Relaxed structures: IrPd3

Films of IrPd3 with (10-10) faces were cut to different thicknesses. Each has the bulk's composition, and bare surfaces. The in-plane lattice was held at the bulk's, and all atoms relaxed.

The (10-10) surface of IrPd3 (P-3m1), 4.7 Å film, relaxed in LDA (VASP):
8
Lattice="2.7118 0 0 0 8.8815 0 0 0 16.9113" pbc="T T F"
Pd 0 1.854 7.119
Pd 1.356 4.087 7.339
Pd 0 6.345 7.366
Ir 1.356 8.532 7.455
Ir 0 0.35 9.456
Pd 1.356 2.537 9.546
Pd 0 4.794 9.572
Pd 1.356 7.028 9.792

The (10-10) surface of IrPd3 (P-3m1), 7.0 Å film, relaxed in LDA (VASP):
12
Lattice="2.7118 0 0 0 8.8815 0 0 0 19.2581" pbc="T T F"
Pd 0 2.094 6.706
Pd 1.356 4.361 7.298
Ir 1.356 8.862 7.441
Pd 0 6.642 7.763
Pd 1.356 2.236 9.064
Ir 0 0 9.629
Pd 0 4.441 9.629
Pd 1.356 6.646 10.194
Pd 0 2.24 11.495
Ir 1.356 0.02 11.817
Pd 1.356 4.52 11.96
Pd 0 6.788 12.552

The (10-10) surface of IrPd3 (P-3m1), 9.4 Å film, relaxed in LDA (VASP):
16
Lattice="2.7118 0 0 0 8.8815 0 0 0 21.6048" pbc="T T F"
Pd 0 2.048 6.623
Pd 1.356 4.341 7.279
Ir 1.356 8.832 7.46
Pd 0 6.625 7.799
Pd 1.356 2.248 8.968
Pd 0 4.475 9.631
Ir 0 0.063 9.673
Pd 1.356 6.694 10.257
Pd 0 2.187 11.348
Ir 1.356 8.819 11.932
Pd 1.356 4.406 11.973
Pd 0 6.633 12.637
Pd 1.356 2.256 13.806
Ir 0 0.05 14.145
Pd 0 4.54 14.326
Pd 1.356 6.834 14.982
